Relaxed structures: PdCoO2

In PdCoO2, a fraction x of the Pd atoms was replaced by Pt. Every composition used one cell of 12 atoms with 3 of these sites, and the atoms and the lattice relaxed.

Pd2PtCo3O6 (C2/m), relaxed in PBEsol (VASP) (doubtful):
{"group": "C2/m", "cell": {"a": 4.87, "b": 8.434, "c": 6.107, "beta": 105.42}, "sites": [["Co", "2d", 0, 0.5, 0.5], ["Co", "4h", 0, 0.167, 0.5], ["O", "4i", 0.1117, 0, 0.3358], ["O", "8j", 0.1127, 0.3335, 0.3378], ["Pd", "4g", 0, 0.3334, 0], ["Pt", "2a", 0, 0, 0]]}
